Monoclinic AgGeSiP3 from first principles

The starting structure is a calculated one from the Open Quantum Materials Database.

How was it computed?
Our DFT code relaxed the cell in r2SCAN, with our DFT code's soft PAW datasets, plane waves to 500 eV, Gaussian smearing of 0.1 eV. A copy was also relaxed with PBEsol (our DFT code).

Computing times, on virtual CPUs of a shared AMD EPYC server
Method | k-points | One run
r2SCAN (our DFT code) | 10×7×10 | 2.3 min on 1 CPU
PBEsol (our DFT code) | 10×7×10 | 86 s on 1 CPU
r2SCAN+rVV10 (VASP) | 10×7×10 | not given
OFR2 (VASP) | 10×7×10 | not given
HSE06 (our DFT code) | 8×6×8 | 3.4 min on 4 CPUs
One run is the wall time to compute the 6-atom cell from scratch, at fixed geometry with those k-points, plus any analysis of its bands, orbitals and charges, which differs between methods.

The formation energy's elemental references include orthorhombic P. For the thermal conductivity, force constants were fitted to randomly displaced supercells, with k-meshes of their own, for the phonons' Boltzmann equation with three-phonon, four-phonon and isotope scattering. The crystal is perfect, ordered and at its 0 K volume, and conduction and scattering by electrons are left out. With r2SCAN or PBEsol, half of about 90 measured crystals came within a fifth and nine in ten within a factor of 2, not counting the softest and most anharmonic, for which no value is given. Where a gap was too narrow for Born charges, long-range dipole forces are left out, which in tests changed a value by up to about 10%. A random alloy can conduct several times less than an ordered one, and tens of times less if its masses differ widely. A learned potential lacks long-range dipole forces, and is typically 10 to 25% from DFT.

Where are the atoms?
{"space_group": "Cm (No. 8)", "abc_angstrom": [12.742, 3.753, 5.608], "angles": [90, 115.89, 90], "sites": [["Si", "2a", 0.6633, 0, 0.6601], ["P", "2a", 0.1733, 0, 0.9089], ["P", "2a", 0.5031, 0, 0.2879], ["P", "2a", 0.8217, 0, 0.5754], ["Ge", "2a", 0.3334, 0, 0.3319], ["Ag", "2a", 0.9999, 0, 0.9951]]}

What does the calculation predict?
Method | Formation energy (eV/atom) | Volume per atom (Å³) | Mean lattice thermal conductivity at 300 K (W/(m K)) | Bulk modulus (GPa)
r2SCAN | −0.084 | 20.11 | 11.3 | n/a
PBEsol | −0.065 | 19.84 | 9.4 | 86

It has no band gap in r2SCAN.

What is known of its stability?
At 0 K, r2SCAN finds no imaginary vibration at the zone centre.